Relaxed structures: Mg2NbPd3

Films of Mg2NbPd3 with (110) faces were cut to different thicknesses. Each has the bulk's composition, and bare surfaces. The in-plane lattice was held at the bulk's, and all atoms relaxed.

Mg2NbPd3 (P4/mmm), relaxed in PBEsol:
{"group": "P4/mmm", "cell": {"a": 2.918, "c": 10.936}, "sites": [["Mg", "2g", 0, 0, 0.3381], ["Nb", "1a", 0, 0, 0], ["Pd", "1d", 0.5, 0.5, 0.5], ["Pd", "2h", 0.5, 0.5, 0.1735]]}

Mg2NbPd3 (P4/mmm), relaxed in r2SCAN+D3(BJ)-ATM:
{"group": "P4/mmm", "cell": {"a": 2.934, "c": 10.857}, "sites": [["Mg", "2g", 0, 0, 0.3389], ["Nb", "1a", 0, 0, 0], ["Pd", "1d", 0.5, 0.5, 0.5], ["Pd", "2h", 0.5, 0.5, 0.1763]]}

The (110) surface of Mg2NbPd3 (P4/mmm), 4.1 Å film, relaxed in r2SCAN:
12
Lattice="10.8997 0 0 0 4.163 0 0 0 15.054" pbc="T T F"
Mg 3.727 2.082 6.295
Mg 7.173 2.082 6.295
Pd 1.975 0 6.607
Pd 5.45 0 6.621
Pd 8.925 0 6.607
Nb 0 2.082 6.68
Nb 0 0 8.374
Pd 1.975 2.082 8.447
Pd 5.45 2.082 8.433
Pd 8.925 2.082 8.447
Mg 3.727 0 8.759
Mg 7.173 0 8.759

The (110) surface of Mg2NbPd3 (P4/mmm), 4.1 Å film, relaxed in PBEsol:
12
Lattice="10.9358 0 0 0 4.127 0 0 0 15.054" pbc="T T F"
Mg 3.724 2.063 6.298
Mg 7.212 2.063 6.298
Pd 1.934 0 6.611
Pd 5.468 0 6.64
Pd 9.002 0 6.611
Nb 0 2.063 6.66
Nb 0 0 8.394
Pd 1.934 2.063 8.443
Pd 5.468 2.063 8.414
Pd 9.002 2.063 8.443
Mg 3.724 0 8.756
Mg 7.212 0 8.756

The (110) surface of Mg2NbPd3 (P4/mmm), 4.1 Å film, relaxed in r2SCAN+D3(BJ)-ATM:
12
Lattice="10.8588 0 0 0 4.1489 0 0 0 15.054" pbc="T T F"
Mg 3.713 2.074 6.291
Mg 7.145 2.074 6.291
Pd 1.97 0 6.606
Pd 5.429 0 6.62
Pd 8.889 0 6.606
Nb 0 2.074 6.67
Nb 0 0 8.384
Pd 1.97 2.074 8.448
Pd 5.429 2.074 8.434
Pd 8.889 2.074 8.448
Mg 3.713 0 8.763
Mg 7.145 0 8.763

The (110) surface of Mg2NbPd3 (P4/mmm), 6.2 Å film, relaxed in r2SCAN:
18
Lattice="10.8997 0 0 0 4.163 0 0 0 17.108" pbc="T T F"
Mg 3.697 2.082 6.245
Mg 7.203 2.082 6.245
Pd 5.45 0 6.536
Pd 1.897 0 6.578
Pd 9.003 0 6.578
Nb 0 2.082 6.767
Nb 0 0 8.554
Mg 3.72 0 8.554
Mg 7.18 0 8.554
Pd 2.014 2.082 8.554
Pd 5.45 2.082 8.554
Pd 8.885 2.082 8.554
Nb 0 2.082 10.341
Pd 1.897 0 10.53
Pd 9.003 0 10.53
Pd 5.45 0 10.572
Mg 3.697 2.082 10.863
Mg 7.203 2.082 10.863

The (110) surface of Mg2NbPd3 (P4/mmm), 6.2 Å film, relaxed in PBEsol:
18
Lattice="10.9358 0 0 0 4.127 0 0 0 17.108" pbc="T T F"
Mg 3.696 2.063 6.253
Mg 7.239 2.063 6.253
Pd 1.873 0 6.587
Pd 5.468 0 6.573
Pd 9.063 0 6.587
Nb 0 2.063 6.746
Nb 0 0 8.554
Mg 3.709 0 8.554
Mg 7.227 0 8.554
Pd 1.971 2.063 8.554
Pd 5.468 2.063 8.554
Pd 8.965 2.063 8.554
Nb 0 2.063 10.362
Pd 1.873 0 10.521
Pd 5.468 0 10.535
Pd 9.063 0 10.521
Mg 3.696 2.063 10.855
Mg 7.239 2.063 10.855

The (110) surface of Mg2NbPd3 (P4/mmm), 6.2 Å film, relaxed in r2SCAN+D3(BJ)-ATM:
18
Lattice="10.8588 0 0 0 4.1489 0 0 0 17.108" pbc="T T F"
Mg 3.682 2.074 6.248
Mg 7.176 2.074 6.248
Pd 5.429 0 6.538
Pd 1.895 0 6.579
Pd 8.964 0 6.579
Nb 0 2.074 6.764
Nb 0 0 8.554
Mg 3.708 0 8.554
Mg 7.151 0 8.554
Pd 2.012 2.074 8.554
Pd 5.429 2.074 8.554
Pd 8.846 2.074 8.554
Nb 0 2.074 10.344
Pd 1.895 0 10.529
Pd 8.964 0 10.529
Pd 5.429 0 10.57
Mg 3.682 2.074 10.86
Mg 7.176 2.074 10.86

The (110) surface of Mg2NbPd3 (P4/mmm), 8.2 Å film, relaxed in r2SCAN:
24
Lattice="10.8997 0 0 0 4.163 0 0 0 19.162" pbc="T T F"
Mg 3.65 2.082 6.183
Mg 7.25 2.082 6.183
Pd 5.45 0 6.426
Pd 1.828 0 6.59
Pd 9.072 0 6.59
Nb 0 2.082 6.848
Mg 3.763 0 8.472
Mg 7.137 0 8.472
Pd 2.042 2.082 8.549
Pd 5.45 2.082 8.459
Pd 8.857 2.082 8.549
Nb 0 0 8.685
Nb 0 2.082 10.478
Pd 2.042 0 10.614
Pd 8.857 0 10.614
Pd 5.45 0 10.703
Mg 3.763 2.082 10.69
Mg 7.137 2.082 10.69
Nb 0 0 12.314
Pd 1.828 2.082 12.572
Pd 9.072 2.082 12.572
Pd 5.45 2.082 12.736
Mg 3.65 0 12.979
Mg 7.25 0 12.979

The (110) surface of Mg2NbPd3 (P4/mmm), 8.2 Å film, relaxed in PBEsol:
24
Lattice="10.9358 0 0 0 4.127 0 0 0 19.162" pbc="T T F"
Mg 3.652 2.063 6.197
Mg 7.284 2.063 6.197
Pd 5.468 0 6.47
Pd 1.813 0 6.61
Pd 9.123 0 6.61
Nb 0 2.063 6.842
Mg 3.76 0 8.485
Mg 7.176 0 8.485
Pd 5.468 2.063 8.471
Pd 2.009 2.063 8.557
Pd 8.927 2.063 8.557
Nb 0 0 8.683
Nb 0 2.063 10.479
Pd 2.009 0 10.605
Pd 8.927 0 10.605
Pd 5.468 0 10.691
Mg 3.76 2.063 10.677
Mg 7.176 2.063 10.677
Nb 0 0 12.32
Pd 1.813 2.063 12.552
Pd 9.123 2.063 12.552
Pd 5.468 2.063 12.692
Mg 3.652 0 12.965
Mg 7.284 0 12.965

The (110) surface of Mg2NbPd3 (P4/mmm), 8.2 Å film, relaxed in r2SCAN+D3(BJ)-ATM:
24
Lattice="10.8588 0 0 0 4.1489 0 0 0 19.162" pbc="T T F"
Mg 3.637 2.074 6.188
Mg 7.221 2.074 6.188
Pd 5.429 0 6.433
Pd 1.829 0 6.595
Pd 9.03 0 6.595
Nb 0 2.074 6.848
Mg 3.751 0 8.477
Mg 7.108 0 8.477
Pd 5.429 2.074 8.465
Pd 2.039 2.074 8.553
Pd 8.819 2.074 8.553
Nb 0 0 8.685
Nb 0 2.074 10.477
Pd 2.039 0 10.609
Pd 8.819 0 10.609
Pd 5.429 0 10.697
Mg 3.751 2.074 10.685
Mg 7.108 2.074 10.685
Nb 0 0 12.314
Pd 1.829 2.074 12.567
Pd 9.03 2.074 12.567
Pd 5.429 2.074 12.729
Mg 3.637 0 12.974
Mg 7.221 0 12.974

The (110) surface of Mg2NbPd3 (P4/mmm), 10.3 Å film, relaxed in r2SCAN:
30
Lattice="10.8997 0 0 0 4.163 0 0 0 21.216" pbc="T T F"
Mg 3.623 2.082 6.178
Mg 7.277 2.082 6.178
Pd 5.45 0 6.395
Pd 1.796 0 6.597
Pd 9.103 0 6.597
Nb 0 2.082 6.83
Mg 3.741 0 8.432
Mg 7.159 0 8.432
Pd 5.45 2.082 8.381
Pd 1.991 2.082 8.57
Pd 8.908 2.082 8.57
Nb 0 0 8.696
Pd 2.043 0 10.608
Pd 5.45 0 10.608
Pd 8.856 0 10.608
Nb 0 2.082 10.608
Mg 3.804 2.082 10.608
Mg 7.095 2.082 10.608
Nb 0 0 12.52
Pd 1.991 2.082 12.646
Pd 8.908 2.082 12.646
Mg 3.741 0 12.784
Mg 7.159 0 12.784
Pd 5.45 2.082 12.835
Nb 0 2.082 14.386
Pd 1.796 0 14.619
Pd 9.103 0 14.619
Pd 5.45 0 14.821
Mg 3.623 2.082 15.038
Mg 7.277 2.082 15.038

The (110) surface of Mg2NbPd3 (P4/mmm), 10.3 Å film, relaxed in PBEsol:
30
Lattice="10.9358 0 0 0 4.127 0 0 0 21.216" pbc="T T F"
Mg 3.624 2.063 6.202
Mg 7.312 2.063 6.202
Pd 5.468 0 6.447
Pd 1.784 0 6.627
Pd 9.151 0 6.627
Nb 0 2.063 6.834
Pd 5.468 2.063 8.402
Mg 3.738 0 8.454
Mg 7.198 0 8.454
Pd 1.965 2.063 8.587
Pd 8.971 2.063 8.587
Nb 0 0 8.704
Pd 2.019 0 10.608
Pd 5.468 0 10.608
Pd 8.917 0 10.608
Nb 0 2.063 10.608
Mg 3.805 2.063 10.608
Mg 7.131 2.063 10.608
Nb 0 0 12.512
Pd 1.965 2.063 12.629
Pd 8.971 2.063 12.629
Mg 3.738 0 12.762
Mg 7.198 0 12.762
Pd 5.468 2.063 12.815
Nb 0 2.063 14.382
Pd 1.784 0 14.589
Pd 9.151 0 14.589
Pd 5.468 0 14.769
Mg 3.624 2.063 15.014
Mg 7.312 2.063 15.014

The (110) surface of Mg2NbPd3 (P4/mmm), 10.3 Å film, relaxed in r2SCAN+D3(BJ)-ATM:
30
Lattice="10.8588 0 0 0 4.1489 0 0 0 21.216" pbc="T T F"
Mg 3.611 2.074 6.186
Mg 7.248 2.074 6.186
Pd 5.429 0 6.405
Pd 1.798 0 6.604
Pd 9.061 0 6.604
Nb 0 2.074 6.834
Mg 3.728 0 8.44
Mg 7.13 0 8.44
Pd 5.429 2.074 8.392
Pd 1.99 2.074 8.576
Pd 8.869 2.074 8.576
Nb 0 0 8.7
Pd 2.04 0 10.608
Pd 5.429 0 10.608
Pd 8.819 0 10.608
Nb 0 2.074 10.608
Mg 3.79 2.074 10.608
Mg 7.069 2.074 10.608
Nb 0 0 12.516
Pd 1.99 2.074 12.64
Pd 8.869 2.074 12.64
Mg 3.728 0 12.776
Mg 7.13 0 12.776
Pd 5.429 2.074 12.824
Nb 0 2.074 14.382
Pd 1.798 0 14.612
Pd 9.061 0 14.612
Pd 5.429 0 14.811
Mg 3.611 2.074 15.03
Mg 7.248 2.074 15.03
